Relaxed structures: Sr4Mg3Al

One point defect at a time was put into Sr4Mg3Al: Mg vacancy (14-fold site); Sr vacancy (8-fold site); Mg-on-Sr antisite (8-fold site). The perfect cell has 32 atoms. Its lattice was held, and the atoms relaxed.

Sr4Mg3Al (P4/mmm), relaxed in r2SCAN:
{"group": "P4/mmm", "cell": {"a": 4.1, "c": 16.789}, "sites": [["Al", "1d", 0.5, 0.5, 0.5], ["Mg", "1c", 0.5, 0.5, 0], ["Mg", "2h", 0.5, 0.5, 0.2599], ["Sr", "2g", 0, 0, 0.1298], ["Sr", "2g", 0, 0, 0.3886]]}

A neutral Mg vacancy (14-fold site) in Sr4Mg3Al (P4/mmm), 32-atom cell, relaxed in r2SCAN:
{"group": "I4mm", "cell": {"a": 8.199, "c": 33.577}, "sites": [["Al", "2a", 0, 0, 0.5054], ["Al", "2a", 0, 0, 0.9963], ["Al", "4b", 0, 0.5, 0.4991], ["Mg", "2a", 0, 0, 0.1231], ["Mg", "2a", 0, 0, 0.2473], ["Mg", "2a", 0, 0, 0.6165], ["Mg", "2a", 0, 0, 0.7521], ["Mg", "2a", 0, 0, 0.8808], ["Mg", "4b", 0, 0.5, 0.1203], ["Mg", "4b", 0, 0.5, 0.2508], ["Mg", "4b", 0, 0.5, 0.3795], ["Sr", "8c", 0.2461, 0.2461, 0.0555], ["Sr", "8c", 0.2463, 0.2463, 0.4438], ["Sr", "8c", 0.2477, 0.2477, 0.6855], ["Sr", "8c", 0.2491, 0.2491, 0.3151]]}

A neutral Mg vacancy (14-fold site) in Sr4Mg3Al (P4/mmm), 32-atom cell, relaxed in PBEsol:
{"group": "I4mm", "cell": {"a": 8.068, "c": 33.04}, "sites": [["Al", "2a", 0, 0, 0.5052], ["Al", "2a", 0, 0, 0.9957], ["Al", "4b", 0, 0.5, 0.4989], ["Mg", "2a", 0, 0, 0.1229], ["Mg", "2a", 0, 0, 0.2475], ["Mg", "2a", 0, 0, 0.6166], ["Mg", "2a", 0, 0, 0.7522], ["Mg", "2a", 0, 0, 0.8815], ["Mg", "4b", 0, 0.5, 0.12], ["Mg", "4b", 0, 0.5, 0.251], ["Mg", "4b", 0, 0.5, 0.3799], ["Sr", "8c", 0.2449, 0.2449, 0.4435], ["Sr", "8c", 0.2458, 0.2458, 0.0554], ["Sr", "8c", 0.2477, 0.2477, 0.6855], ["Sr", "8c", 0.2487, 0.2487, 0.3155]]}

A neutral Sr vacancy (8-fold site) in Sr4Mg3Al (P4/mmm), 32-atom cell, relaxed in r2SCAN:
{"group": "I4mm", "cell": {"a": 8.199, "c": 33.577}, "sites": [["Al", "8c", 0.2354, 0.2354, 0.7499], ["Mg", "8c", 0.203, 0.203, 0.0074], ["Mg", "8c", 0.2055, 0.2055, 0.1205], ["Mg", "8c", 0.2259, 0.2259, 0.3717], ["Sr", "2a", 0, 0, 0.1987], ["Sr", "2a", 0, 0, 0.3013], ["Sr", "2a", 0, 0, 0.4484], ["Sr", "2a", 0, 0, 0.5659], ["Sr", "2a", 0, 0, 0.6866], ["Sr", "2a", 0, 0, 0.8096], ["Sr", "2a", 0, 0, 0.9272], ["Sr", "4b", 0, 0.5, 0.0637], ["Sr", "4b", 0, 0.5, 0.1912], ["Sr", "4b", 0, 0.5, 0.3057], ["Sr", "4b", 0, 0.5, 0.4391]]}

A neutral Sr vacancy (8-fold site) in Sr4Mg3Al (P4/mmm), 32-atom cell, relaxed in PBEsol:
{"group": "I4mm", "cell": {"a": 8.068, "c": 33.04}, "sites": [["Al", "8c", 0.2368, 0.2368, 0.7497], ["Mg", "8c", 0.207, 0.207, 0.0071], ["Mg", "8c", 0.2111, 0.2111, 0.1216], ["Mg", "8c", 0.23, 0.23, 0.3714], ["Sr", "2a", 0, 0, 0.1984], ["Sr", "2a", 0, 0, 0.3019], ["Sr", "2a", 0, 0, 0.4476], ["Sr", "2a", 0, 0, 0.5655], ["Sr", "2a", 0, 0, 0.6864], ["Sr", "2a", 0, 0, 0.8092], ["Sr", "2a", 0, 0, 0.9277], ["Sr", "4b", 0, 0.5, 0.0639], ["Sr", "4b", 0, 0.5, 0.1914], ["Sr", "4b", 0, 0.5, 0.3056], ["Sr", "4b", 0, 0.5, 0.4388]]}

A neutral Mg-on-Sr antisite (8-fold site) in Sr4Mg3Al (P4/mmm), 32-atom cell, relaxed in r2SCAN:
{"group": "I4mm", "cell": {"a": 8.199, "c": 33.577}, "sites": [["Al", "8c", 0.2401, 0.2401, 0.7491], ["Mg", "2a", 0, 0, 0.0706], ["Mg", "8c", 0.2077, 0.2077, 0.006], ["Mg", "8c", 0.2287, 0.2287, 0.1243], ["Mg", "8c", 0.229, 0.229, 0.3708], ["Sr", "2a", 0, 0, 0.1949], ["Sr", "2a", 0, 0, 0.3005], ["Sr", "2a", 0, 0, 0.4468], ["Sr", "2a", 0, 0, 0.5643], ["Sr", "2a", 0, 0, 0.6869], ["Sr", "2a", 0, 0, 0.8075], ["Sr", "2a", 0, 0, 0.9274], ["Sr", "4b", 0, 0.5, 0.0644], ["Sr", "4b", 0, 0.5, 0.1928], ["Sr", "4b", 0, 0.5, 0.3055], ["Sr", "4b", 0, 0.5, 0.4377]]}

A neutral Mg-on-Sr antisite (8-fold site) in Sr4Mg3Al (P4/mmm), 32-atom cell, relaxed in PBEsol:
{"group": "I4mm", "cell": {"a": 8.068, "c": 33.04}, "sites": [["Al", "8c", 0.2421, 0.2421, 0.7488], ["Mg", "2a", 0, 0, 0.071], ["Mg", "8c", 0.2134, 0.2134, 0.0053], ["Mg", "8c", 0.2332, 0.2332, 0.3707], ["Mg", "8c", 0.2351, 0.2351, 0.1254], ["Sr", "2a", 0, 0, 0.1943], ["Sr", "2a", 0, 0, 0.3012], ["Sr", "2a", 0, 0, 0.4459], ["Sr", "2a", 0, 0, 0.5638], ["Sr", "2a", 0, 0, 0.6877], ["Sr", "2a", 0, 0, 0.8071], ["Sr", "2a", 0, 0, 0.9283], ["Sr", "4b", 0, 0.5, 0.0646], ["Sr", "4b", 0, 0.5, 0.1929], ["Sr", "4b", 0, 0.5, 0.3054], ["Sr", "4b", 0, 0.5, 0.4374]]}
